Fe2CrCGe (Cmcm)

The starting structure is that of Cr3GeC (Cmcm), with the Cr on one of its sites replaced by Fe.

VASP relaxed the atoms and the lattice in PBE, with PBE PAW potentials (C, Cr_pv, Fe_pv, Ge_d), a 520 eV cutoff, Gaussian smearing of 0.1 eV and 10×10×4 k-points along the computed cell's own vectors. The spins are collinear and spin–orbit coupling is left out, so no moment has an orbital part. An atom's moment is the part within a sphere round it, so the atoms' moments needn't add up to the cell's. In a test, such moments on V to Ni lay typically 0.2 to 0.4 μB from measured ordered moments. In a test, a search of spin orders like the one below ended with antiparallel spins for three in four known antiferromagnets, and with parallel ones for seven in eight ferromagnets.

Computing times, on virtual CPUs of a shared Intel Xeon server
Method | k-points | Work | Runs | Total CPU time
PBE (VASP) | 10×10×4 | 1 cell of 10 atoms, relaxed | 8 | 9.6 h
A total includes any relaxation, mostly from another method's geometry, and further runs for band edges, spin states, other properties or references, whose cells and meshes can differ.

The PBE formation energy is against the pure elements, each relaxed by the same method, and has no fitted corrections. In a test on known compounds, such values lay typically 0.05 eV per atom from measured enthalpies, and over 0.18 in one case of ten. It doesn't show whether the crystal is stable against other compounds.

Net spin moment of the 10-atom cell: PBE gives 5.51 μB
Formation energy: PBE gives 0.012 eV/atom
Volume: PBE gives 10.77 Å³ per atom

In PBE the state given has parallel spins, and no gap or one of under 0.1 eV. Its spins started with sizes of 3 μB on Cr and 3 μB on Fe. The crystal was first relaxed from a start with parallel spins, and two other patterns of signs were then tried at that geometry. The first state is the one given. The nearest other had antiparallel spins that cancel, and lay 3 meV per atom of Cr or Fe above it. So small a difference leaves the true order open. The relaxation kept the symmetry of the atoms and their starting spins. Any distortions of under 0.02 Å were then averaged out.

The crystal is orthorhombic (Cmcm). Its 10-atom cell in extended XYZ format, in Å:
10
Lattice="1.4035 -4.9334 0 1.4035 4.9334 0 0 0 7.781" pbc="T T T"
C 1.403 0 0
C 1.403 0 3.891
Cr 1.403 -0.214 5.836
Cr 1.403 0.214 1.945
Fe 1.403 -3.664 7.58
Fe 1.403 3.664 0.201
Fe 1.403 -3.664 4.092
Fe 1.403 3.664 3.689
Ge 1.403 2.469 5.836
Ge 1.403 -2.469 1.945

Spin moments in μB, in the same order of atoms:
PBE: −0.06 −0.06 0.93 0.93 0.98 0.98 0.98 0.98 −0.05 −0.05